Relaxed structures: TiV2C

Films of TiV2C with (010) faces were cut to different thicknesses. Each has the bulk's composition, and bare surfaces. Indices refer to the conventional cell of the ordered crystal (Cmcm). The in-plane lattice was held at the bulk's, and all atoms relaxed.

TiV2C (Cmcm), relaxed in PBEsol (VASP):
{"group": "Cmcm", "cell": {"a": 3.048, "b": 8.651, "c": 6.804}, "sites": [["C", "4c", 0, 0.2368, 0.25], ["Ti", "4c", 0, 0.0513, 0.75], ["V", "8f", 0, 0.3482, 0.5568]]}

The (010) surface of TiV2C (Cmcm), 4.3 Å film, relaxed in r2SCAN (VASP):
8
Lattice="6.8553 0 0 0 3.0723 0 0 0 16.4378" pbc="T T F"
Ti 1.714 0 6.57
V 3.779 1.536 7.405
V 6.504 1.536 7.405
C 5.142 0 8.244
C 1.714 1.536 8.194
V 0.352 0 9.032
V 3.076 0 9.032
Ti 5.142 1.536 9.868

The (010) surface of TiV2C (Cmcm), 4.3 Å film, relaxed in PBEsol (VASP):
8
Lattice="6.8045 0 0 0 3.0477 0 0 0 16.4378" pbc="T T F"
Ti 1.701 0 6.589
V 3.77 1.524 7.412
V 6.437 1.524 7.412
C 1.701 1.524 8.153
C 5.103 0 8.285
V 0.368 0 9.025
V 3.034 0 9.025
Ti 5.103 1.524 9.849

The (010) surface of TiV2C (Cmcm), 8.6 Å film, relaxed in r2SCAN (VASP):
16
Lattice="6.8553 0 0 0 3.0723 0 0 0 20.7611" pbc="T T F"
Ti 1.714 0 6.55
V 3.777 1.536 7.346
V 6.506 1.536 7.346
C 5.142 0 8.174
C 1.714 1.536 8.239
V 0.387 0 9.009
V 3.041 0 9.009
Ti 5.142 1.536 9.942
Ti 1.714 1.536 10.819
V 3.814 0 11.752
V 6.469 0 11.752
C 5.142 1.536 12.522
C 1.714 0 12.587
V 0.349 1.536 13.415
V 3.079 1.536 13.415
Ti 5.142 0 14.211

The (010) surface of TiV2C (Cmcm), 8.6 Å film, relaxed in PBEsol (VASP):
16
Lattice="6.8045 0 0 0 3.0477 0 0 0 20.7611" pbc="T T F"
Ti 1.701 0 6.599
V 3.754 1.524 7.364
V 6.453 1.524 7.364
C 5.103 0 8.209
C 1.701 1.524 8.25
V 0.385 0 9.024
V 3.017 0 9.024
Ti 5.103 1.524 9.943
Ti 1.701 1.524 10.818
V 3.788 0 11.737
V 6.419 0 11.737
C 5.103 1.524 12.511
C 1.701 0 12.552
V 0.352 1.524 13.397
V 3.051 1.524 13.397
Ti 5.103 0 14.162

The (010) surface of TiV2C (Cmcm), 13.0 Å film, relaxed in r2SCAN (VASP):
24
Lattice="6.8553 0 0 0 3.0723 0 0 0 25.0843" pbc="T T F"
Ti 1.714 0 6.545
V 3.774 1.536 7.336
V 6.509 1.536 7.336
C 5.142 0 8.149
C 1.714 1.536 8.233
V 0.386 0 9.004
V 3.042 0 9.004
Ti 5.142 1.536 9.931
Ti 1.714 1.536 10.815
V 3.822 0 11.697
V 6.461 0 11.697
C 5.142 1.536 12.449
C 1.714 0 12.635
V 0.394 1.536 13.387
V 3.034 1.536 13.387
Ti 5.142 0 14.269
Ti 1.714 0 15.153
V 3.813 1.536 16.081
V 6.47 1.536 16.081
C 5.142 0 16.851
C 1.714 1.536 16.935
V 0.347 0 17.749
V 3.081 0 17.749
Ti 5.142 1.536 18.539

The (010) surface of TiV2C (Cmcm), 13.0 Å film, relaxed in PBEsol (VASP):
24
Lattice="6.8045 0 0 0 3.0477 0 0 0 25.0843" pbc="T T F"
Ti 1.701 0 6.6
V 3.754 1.524 7.358
V 6.452 1.524 7.358
C 5.103 0 8.199
C 1.701 1.524 8.25
V 0.385 0 9.025
V 3.018 0 9.025
Ti 5.103 1.524 9.942
Ti 1.701 1.524 10.818
V 3.794 0 11.701
V 6.413 0 11.701
C 5.103 1.524 12.449
C 1.701 0 12.636
V 0.392 1.524 13.383
V 3.011 1.524 13.383
Ti 5.103 0 14.266
Ti 1.701 0 15.142
V 3.787 1.524 16.059
V 6.42 1.524 16.059
C 5.103 0 16.834
C 1.701 1.524 16.885
V 0.352 0 17.727
V 3.05 0 17.727
Ti 5.103 1.524 18.484
